Relaxed structures: SrAl2TiO6

Biaxial strain was applied to SrAl2TiO6 in the (010) plane. Positive strain is tensile. Indices refer to the conventional cell of the ordered crystal (Imm2). The atoms and the rest of the lattice relaxed, so that the only stress is the imposed one.

SrAl2TiO6 (Imm2), -1% biaxial strain in the (010) plane, relaxed in PBE (GPAW):
{"group": "Imm2", "cell": {"a": 5.381, "b": 7.569, "c": 5.098}, "sites": [["Al", "4d", 0, 0.2641, 0.4939], ["O", "2a", 0, 0, 0.6809], ["O", "2b", 0, 0.5, 0.4294], ["O", "8e", 0.219, 0.186, 0.217], ["Sr", "2b", 0, 0.5, 0.9846], ["Ti", "2a", 0, 0, 0.0493]]}

SrAl2TiO6 (Imm2), -2% biaxial strain in the (010) plane, relaxed in PBE (GPAW):
{"group": "Imm2", "cell": {"a": 5.326, "b": 7.66, "c": 5.046}, "sites": [["Al", "4d", 0, 0.2657, 0.4927], ["O", "2a", 0, 0, 0.6812], ["O", "2b", 0, 0.5, 0.4306], ["O", "8e", 0.22, 0.1861, 0.2176], ["Sr", "2b", 0, 0.5, 0.9832], ["Ti", "2a", 0, 0, 0.0492]]}

SrAl2TiO6 (Imm2), -3% biaxial strain in the (010) plane, relaxed in PBE (GPAW):
{"group": "Imm2", "cell": {"a": 5.272, "b": 7.76, "c": 4.995}, "sites": [["Al", "4d", 0, 0.2674, 0.5087], ["O", "2a", 0, 0, 0.3184], ["O", "2b", 0, 0.5, 0.568], ["O", "8e", 0.221, 0.1861, 0.7819], ["Sr", "2b", 0, 0.5, 0.0182], ["Ti", "2a", 0, 0, 0.9505]]}

SrAl2TiO6 (Imm2), -3% biaxial strain in the (010) plane, other dimensions held, relaxed in PBE (GPAW):
{"group": "Imm2", "cell": {"a": 5.272, "b": 7.486, "c": 4.995}, "sites": [["Al", "4d", 0, 0.2614, 0.4961], ["O", "2a", 0, 0, 0.6707], ["O", "2b", 0, 0.5, 0.4333], ["O", "8e", 0.2198, 0.1875, 0.2178], ["Sr", "2b", 0, 0.5, 0.986], ["Ti", "2a", 0, 0, 0.0464]]}
